Relaxed structures: CsBe4As3

A uniaxial stress strained CsBe4As3 along [001]. Positive strain is tensile. Indices refer to the conventional cell of the ordered crystal (P4/mmm). The atoms and the rest of the lattice relaxed, so that the only stress is the imposed one.

CsBe4As3 (P4/mmm), relaxed in PBEsol+D3 (GPAW):
{"group": "P4/mmm", "cell": {"a": 3.757, "c": 10.176}, "sites": [["As", "1b", 0, 0, 0.5], ["As", "2h", 0.5, 0.5, 0.2363], ["Be", "4i", 0, 0.5, 0.3577], ["Cs", "1a", 0, 0, 0]]}

CsBe4As3 (P4/mmm), -3% uniaxial strain along [001], relaxed in HSE06 (VASP):
{"group": "P4/mmm", "cell": {"a": 3.813, "c": 10.089}, "sites": [["As", "1b", 0, 0, 0.5], ["As", "2h", 0.5, 0.5, 0.2391], ["Be", "4i", 0, 0.5, 0.3578], ["Cs", "1a", 0, 0, 0]]}

CsBe4As3 (P4/mmm), -3% uniaxial strain along [001], relaxed in PBEsol (VASP):
{"group": "P4/mmm", "cell": {"a": 3.803, "c": 9.941}, "sites": [["As", "1b", 0, 0, 0.5], ["As", "2h", 0.5, 0.5, 0.2344], ["Be", "4i", 0, 0.5, 0.3561], ["Cs", "1a", 0, 0, 0]]}

CsBe4As3 (P4/mmm), -3% uniaxial strain along [001], relaxed in r2SCAN (VASP):
{"group": "P4/mmm", "cell": {"a": 3.832, "c": 10.096}, "sites": [["As", "1b", 0, 0, 0.5], ["As", "2h", 0.5, 0.5, 0.2393], ["Be", "4i", 0, 0.5, 0.3574], ["Cs", "1a", 0, 0, 0]]}

CsBe4As3 (P4/mmm), -3% uniaxial strain along [001], relaxed in PBEsol+D3 (GPAW):
{"group": "P4/mmm", "cell": {"a": 3.779, "c": 9.871}, "sites": [["As", "1b", 0, 0, 0.5], ["As", "2h", 0.5, 0.5, 0.2327], ["Be", "4i", 0, 0.5, 0.3559], ["Cs", "1a", 0, 0, 0]]}

CsBe4As3 (P4/mmm), -3% uniaxial strain along [001], relaxed in mBEEF (VASP):
{"group": "P4/mmm", "cell": {"a": 3.821, "c": 10.205}, "sites": [["As", "1b", 0, 0, 0.5], ["As", "2h", 0.5, 0.5, 0.2439], ["Be", "4i", 0, 0.5, 0.3598], ["Cs", "1a", 0, 0, 0]]}

CsBe4As3 (P4/mmm), -1.5% uniaxial strain along [001], relaxed in HSE06 (VASP):
{"group": "P4/mmm", "cell": {"a": 3.803, "c": 10.245}, "sites": [["As", "1b", 0, 0, 0.5], ["As", "2h", 0.5, 0.5, 0.241], ["Be", "4i", 0, 0.5, 0.3587], ["Cs", "1a", 0, 0, 0]]}

CsBe4As3 (P4/mmm), -1.5% uniaxial strain along [001], relaxed in PBEsol (VASP):
{"group": "P4/mmm", "cell": {"a": 3.791, "c": 10.095}, "sites": [["As", "1b", 0, 0, 0.5], ["As", "2h", 0.5, 0.5, 0.2361], ["Be", "4i", 0, 0.5, 0.357], ["Cs", "1a", 0, 0, 0]]}

CsBe4As3 (P4/mmm), -1.5% uniaxial strain along [001], relaxed in r2SCAN (VASP):
{"group": "P4/mmm", "cell": {"a": 3.822, "c": 10.252}, "sites": [["As", "1b", 0, 0, 0.5], ["As", "2h", 0.5, 0.5, 0.2411], ["Be", "4i", 0, 0.5, 0.3583], ["Cs", "1a", 0, 0, 0]]}

CsBe4As3 (P4/mmm), -1.5% uniaxial strain along [001], relaxed in PBEsol+D3 (GPAW):
{"group": "P4/mmm", "cell": {"a": 3.767, "c": 10.023}, "sites": [["As", "1b", 0, 0, 0.5], ["As", "2h", 0.5, 0.5, 0.2344], ["Be", "4i", 0, 0.5, 0.3568], ["Cs", "1a", 0, 0, 0]]}

CsBe4As3 (P4/mmm), -1.5% uniaxial strain along [001], relaxed in mBEEF (VASP):
{"group": "P4/mmm", "cell": {"a": 3.812, "c": 10.363}, "sites": [["As", "1b", 0, 0, 0.5], ["As", "2h", 0.5, 0.5, 0.2457], ["Be", "4i", 0, 0.5, 0.3608], ["Cs", "1a", 0, 0, 0]]}

CsBe4As3 (P4/mmm), +1.5% uniaxial strain along [001], relaxed in HSE06 (VASP):
{"group": "P4/mmm", "cell": {"a": 3.786, "c": 10.557}, "sites": [["As", "1b", 0, 0, 0.5], ["As", "2h", 0.5, 0.5, 0.245], ["Be", "4i", 0, 0.5, 0.3608], ["Cs", "1a", 0, 0, 0]]}

CsBe4As3 (P4/mmm), +1.5% uniaxial strain along [001], relaxed in PBEsol (VASP):
{"group": "P4/mmm", "cell": {"a": 3.772, "c": 10.403}, "sites": [["As", "1b", 0, 0, 0.5], ["As", "2h", 0.5, 0.5, 0.2399], ["Be", "4i", 0, 0.5, 0.3589], ["Cs", "1a", 0, 0, 0]]}

CsBe4As3 (P4/mmm), +1.5% uniaxial strain along [001], relaxed in r2SCAN (VASP):
{"group": "P4/mmm", "cell": {"a": 3.804, "c": 10.564}, "sites": [["As", "1b", 0, 0, 0.5], ["As", "2h", 0.5, 0.5, 0.2448], ["Be", "4i", 0, 0.5, 0.3602], ["Cs", "1a", 0, 0, 0]]}

CsBe4As3 (P4/mmm), +1.5% uniaxial strain along [001], relaxed in PBEsol+D3 (GPAW):
{"group": "P4/mmm", "cell": {"a": 3.748, "c": 10.329}, "sites": [["As", "1b", 0, 0, 0.5], ["As", "2h", 0.5, 0.5, 0.2382], ["Be", "4i", 0, 0.5, 0.3586], ["Cs", "1a", 0, 0, 0]]}

CsBe4As3 (P4/mmm), +1.5% uniaxial strain along [001], relaxed in mBEEF (VASP):
{"group": "P4/mmm", "cell": {"a": 3.795, "c": 10.679}, "sites": [["As", "1b", 0, 0, 0.5], ["As", "2h", 0.5, 0.5, 0.2496], ["Be", "4i", 0, 0.5, 0.3627], ["Cs", "1a", 0, 0, 0]]}

CsBe4As3 (P4/mmm), +3% uniaxial strain along [001], relaxed in HSE06 (VASP):
{"group": "P4/mmm", "cell": {"a": 3.779, "c": 10.713}, "sites": [["As", "1b", 0, 0, 0.5], ["As", "2h", 0.5, 0.5, 0.2471], ["Be", "4i", 0, 0.5, 0.3618], ["Cs", "1a", 0, 0, 0]]}

CsBe4As3 (P4/mmm), +3% uniaxial strain along [001], relaxed in PBEsol (VASP):
{"group": "P4/mmm", "cell": {"a": 3.764, "c": 10.556}, "sites": [["As", "1b", 0, 0, 0.5], ["As", "2h", 0.5, 0.5, 0.242], ["Be", "4i", 0, 0.5, 0.3599], ["Cs", "1a", 0, 0, 0]]}

CsBe4As3 (P4/mmm), +3% uniaxial strain along [001], relaxed in r2SCAN (VASP):
{"group": "P4/mmm", "cell": {"a": 3.796, "c": 10.72}, "sites": [["As", "1b", 0, 0, 0.5], ["As", "2h", 0.5, 0.5, 0.2468], ["Be", "4i", 0, 0.5, 0.3612], ["Cs", "1a", 0, 0, 0]]}

CsBe4As3 (P4/mmm), +3% uniaxial strain along [001], relaxed in PBEsol+D3 (GPAW):
{"group": "P4/mmm", "cell": {"a": 3.739, "c": 10.481}, "sites": [["As", "1b", 0, 0, 0.5], ["As", "2h", 0.5, 0.5, 0.2402], ["Be", "4i", 0, 0.5, 0.3595], ["Cs", "1a", 0, 0, 0]]}

CsBe4As3 (P4/mmm), +3% uniaxial strain along [001], relaxed in mBEEF (VASP):
{"group": "P4/mmm", "cell": {"a": 3.789, "c": 10.836}, "sites": [["As", "1b", 0, 0, 0.5], ["As", "2h", 0.5, 0.5, 0.2516], ["Be", "4i", 0, 0.5, 0.3638], ["Cs", "1a", 0, 0, 0]]}

CsBe4As3 (P4/mmm), +3% uniaxial strain along [001], other dimensions held, relaxed in HSE06 (VASP):
{"group": "P4/mmm", "cell": {"a": 3.794, "c": 10.713}, "sites": [["As", "1b", 0, 0, 0.5], ["As", "2h", 0.5, 0.5, 0.2476], ["Be", "4i", 0, 0.5, 0.3619], ["Cs", "1a", 0, 0, 0]]}

CsBe4As3 (P4/mmm), +3% uniaxial strain along [001], other dimensions held, relaxed in PBEsol (VASP):
{"group": "P4/mmm", "cell": {"a": 3.781, "c": 10.556}, "sites": [["As", "1b", 0, 0, 0.5], ["As", "2h", 0.5, 0.5, 0.2426], ["Be", "4i", 0, 0.5, 0.3601], ["Cs", "1a", 0, 0, 0]]}

CsBe4As3 (P4/mmm), +3% uniaxial strain along [001], other dimensions held, relaxed in r2SCAN (VASP):
{"group": "P4/mmm", "cell": {"a": 3.812, "c": 10.72}, "sites": [["As", "1b", 0, 0, 0.5], ["As", "2h", 0.5, 0.5, 0.2474], ["Be", "4i", 0, 0.5, 0.3614], ["Cs", "1a", 0, 0, 0]]}

CsBe4As3 (P4/mmm), +3% uniaxial strain along [001], other dimensions held, relaxed in PBEsol+D3 (GPAW):
{"group": "P4/mmm", "cell": {"a": 3.757, "c": 10.481}, "sites": [["As", "1b", 0, 0, 0.5], ["As", "2h", 0.5, 0.5, 0.2409], ["Be", "4i", 0, 0.5, 0.3597], ["Cs", "1a", 0, 0, 0]]}

CsBe4As3 (P4/mmm), +3% uniaxial strain along [001], other dimensions held, relaxed in mBEEF (VASP):
{"group": "P4/mmm", "cell": {"a": 3.803, "c": 10.836}, "sites": [["As", "1b", 0, 0, 0.5], ["As", "2h", 0.5, 0.5, 0.2522], ["Be", "4i", 0, 0.5, 0.3639], ["Cs", "1a", 0, 0, 0]]}
